Relaxed structures: Y2ScGaN4

Films of Y2ScGaN4 with (11-20) faces were cut to different thicknesses. Each has the bulk's composition, and bare surfaces. The in-plane lattice was held at the bulk's, and all atoms relaxed.

The (11-20) surface of Y2ScGaN4 (R3m), 4.9 Å film, relaxed in PBEsol:
24
Lattice="10.649 0.0003 0 -1.015 5.6027 0 0 0 16.2876" pbc="T T F"
Y 2.468 1.024 6.42
Y 10.019 2.687 6.497
N 3.804 4.14 6.534
N 9.022 0.507 6.554
Sc 6.954 4.233 6.606
N 0.518 4.715 6.577
Ga 5.432 0.292 6.741
N 6.126 2.081 6.686
N 3.778 0.999 8.144
Sc 7.666 1.346 8.144
N 0.927 1.967 8.144
Ga 4.887 2.988 8.144
N 8.563 3.345 8.144
Y 2.129 4.023 8.144
N 5.912 4.946 8.144
Y 9.54 5.462 8.144
Ga 5.432 0.292 9.547
N 6.126 2.081 9.602
N 9.022 0.507 9.734
Sc 6.954 4.233 9.682
N 0.518 4.715 9.71
Y 10.019 2.687 9.79
N 3.804 4.14 9.753
Y 2.468 1.024 9.868

The (11-20) surface of Y2ScGaN4 (R3m), 6.6 Å film, relaxed in PBEsol:
32
Lattice="10.649 0.0003 0 -1.015 5.6027 0 0 0 17.9314" pbc="T T F"
Y 2.474 1.31 6.352
Y 10.043 2.792 6.43
N 6.196 1.857 6.618
N 3.653 3.827 6.551
N 0.478 4.918 6.567
N 9.01 0.578 6.68
Sc 7.109 4.293 6.696
Ga 5.405 0.027 7.013
Ga 4.855 2.77 7.602
N 0.975 2.12 7.841
N 8.587 3.439 7.938
N 3.85 0.89 7.954
Y 2.045 4.217 8.045
Sc 7.611 1.375 8.056
N 5.83 4.817 8.137
Y 9.6 5.594 8.063
N 6.337 2.016 9.794
Y 2.552 1.416 9.886
Y 10.107 2.793 9.868
Sc 7.104 4.176 9.876
N 9.095 0.638 9.993
N 3.343 3.691 9.978
N 0.467 4.921 10.09
Ga 4.347 5.572 10.329
Ga 4.897 2.829 10.918
Sc 7.617 1.492 11.236
N 8.503 3.379 11.252
N 5.689 4.658 11.314
N 4.161 1.026 11.38
N 0.986 2.117 11.364
Y 9.536 5.593 11.501
Y 1.967 4.112 11.58

The (11-20) surface of Y2ScGaN4 (R3m), 8.2 Å film, relaxed in PBEsol:
40
Lattice="10.649 0.0003 0 -1.015 5.6027 0 0 0 19.5752" pbc="T T F"
Y 2.465 1.29 6.303
Y 9.993 2.822 6.412
N 0.476 4.896 6.447
N 8.891 0.461 6.613
N 3.869 3.934 6.615
N 6.16 1.977 6.75
Sc 6.912 4.187 6.743
Ga 5.416 0.16 6.896
N 0.946 2.128 7.827
N 3.804 0.896 7.935
Ga 4.823 2.781 8.039
Y 2.051 4.225 7.98
Y 9.571 5.583 8.028
Sc 7.676 1.33 8.119
N 8.56 3.408 8.054
N 5.841 4.901 8.323
N 9.175 0.684 9.788
Y 2.622 1.409 9.788
N 6.122 1.93 9.788
Y 10.115 2.787 9.788
N 3.571 3.616 9.788
Sc 7.133 4.096 9.788
N 0.535 4.916 9.788
Ga 4.613 5.466 9.788
N 5.841 4.901 11.253
Sc 7.676 1.33 11.457
Ga 4.823 2.781 11.536
N 8.56 3.408 11.522
Y 9.571 5.583 11.548
N 3.804 0.896 11.64
Y 2.051 4.225 11.595
N 0.946 2.128 11.748
Ga 5.416 0.16 12.679
N 6.16 1.977 12.825
Sc 6.912 4.187 12.832
N 8.891 0.461 12.962
N 3.869 3.934 12.96
N 0.476 4.896 13.128
Y 9.993 2.822 13.164
Y 2.465 1.29 13.272
